Relaxed structures: InGa3AlAs5

In InGa3AlAs5, one Ga atom in 9 (site 2 of 3) was replaced by Fe, Cd or Sn. All runs used one cell of 30 atoms, in which the atoms and the lattice relaxed.

InGa3AlAs5 (Cm), relaxed in PBE (VASP):
{"group": "Cm", "cell": {"a": 7.14, "b": 4.125, "c": 17.023, "beta": 98.04}, "sites": [["Al", "2a", 0.0022, 0, 0.0073], ["As", "2a", 0.0471, 0.5, 0.6409], ["As", "2a", 0.1485, 0, 0.4455], ["As", "2a", 0.2501, 0.5, 0.25], ["As", "2a", 0.3511, 0, 0.0539], ["As", "2a", 0.4538, 0.5, 0.861], ["Ga", "2a", 0.1977, 0, 0.5931], ["Ga", "2a", 0.2992, 0.5, 0.3975], ["Ga", "2a", 0.4007, 0, 0.2019], ["In", "2a", 0.0996, 0.5, 0.7989]]}

Fe substituting for Ga (site 2 of 3) in InGa3AlAs5 (Cm), 1 in 9, spin-polarized, relaxed in PBE (VASP):
30
Lattice="6.172 -3.5634 -0.0181 6.1736 3.5662 -0.009 -2.0943 1.2091 16.7964" pbc="T T T"
Al -0.003 0.002 0.131
Al 4.112 0.003 0.122
Al 8.228 0.003 0.112
As 6.172 -1.184 0.894
As 4.118 2.376 0.911
As 8.228 2.378 0.894
Ga 6.172 -1.175 3.394
Ga 4.122 2.374 3.416
Ga 8.22 2.373 3.394
As 4.115 -2.373 4.201
As 2.056 1.187 4.21
As 6.181 1.185 4.255
Ga 4.097 -2.36 6.697
Ga 2.035 1.196 6.706
Fe 6.158 1.199 6.663
As 8.149 0.049 7.419
As 4.169 0.053 7.434
As 6.156 3.493 7.434
Ga 4.089 0.018 9.919
Ga 8.196 0.022 9.911
Ga 6.145 3.58 9.919
As 2.032 -1.171 10.741
As 6.145 -1.174 10.732
As 4.089 2.393 10.739
In 2.025 -1.168 13.399
In 6.139 -1.169 13.39
In 4.08 2.398 13.4
As 4.084 -2.357 14.441
As 6.144 1.207 14.44
As 2.027 1.206 14.45

Cd substituting for Ga (site 2 of 3) in InGa3AlAs5 (Cm), 1 in 9, relaxed in PBE (VASP):
30
Lattice="6.2119 -3.5865 -0.0283 6.2123 3.5872 -0.0141 -2.1285 1.2289 16.9009" pbc="T T T"
Al 4.142 0.008 0.098
Al 8.269 0.008 0.102
Al 6.206 3.583 0.098
As 2.079 -1.184 0.873
As 6.206 -1.208 0.859
As 4.13 2.398 0.88
Ga 2.061 -1.189 3.382
Ga 6.202 -1.19 3.368
Ga 4.133 2.396 3.395
As 6.213 1.195 4.088
As 4.135 -2.386 4.21
As 2.063 1.199 4.224
Ga 4.117 -2.374 6.731
Ga 2.044 1.208 6.745
Cd 6.183 1.213 6.722
As 4.026 -0.041 7.544
As 8.359 -0.044 7.523
As -0.022 0.121 7.559
Ga 4.069 0.005 10.009
Ga 8.262 0.013 9.992
Ga -0.04 0.06 10.023
As 6.173 -1.151 10.824
As 4.122 2.402 10.822
As 8.225 2.403 10.824
In 6.163 -1.158 13.481
In 4.099 2.416 13.477
In 8.226 2.415 13.481
As 2.032 1.224 14.524
As 6.164 1.224 14.533
As 10.31 1.216 14.496

Sn substituting for Ga (site 2 of 3) in InGa3AlAs5 (Cm), 1 in 9, relaxed in PBE (VASP):
30
Lattice="6.2684 -3.6191 0.0004 6.2645 3.6123 0.0002 -2.0887 1.2059 16.8711" pbc="T T T"
Al 4.181 -0.001 0.109
Al 8.353 -0.003 0.124
Al 6.265 3.609 0.109
As 2.093 -1.201 0.878
As 6.265 -1.214 0.878
As 4.174 2.409 0.877
Ga 2.112 -1.191 3.379
Ga 6.265 -1.236 3.379
Ga 4.152 2.422 3.378
As 6.264 1.203 4.07
As 4.177 -2.412 4.179
As 2.086 1.205 4.179
Ga 4.182 -2.413 6.667
Ga 2.09 1.201 6.667
Sn 6.269 1.2 6.738
As 4.043 -0.078 7.566
As 8.493 -0.084 7.566
As -0.002 0.155 7.566
Ga 0.002 0.019 10.081
Ga 4.162 -0.013 10.081
Ga 8.375 -0.016 10.082
As 6.268 -1.195 10.83
As 4.191 2.4 10.829
As 8.343 2.399 10.83
In 6.267 -1.201 13.508
In 4.184 2.404 13.503
In 8.347 2.403 13.508
As 2.088 1.206 14.51
As 6.264 1.203 14.531
As 10.442 1.199 14.51
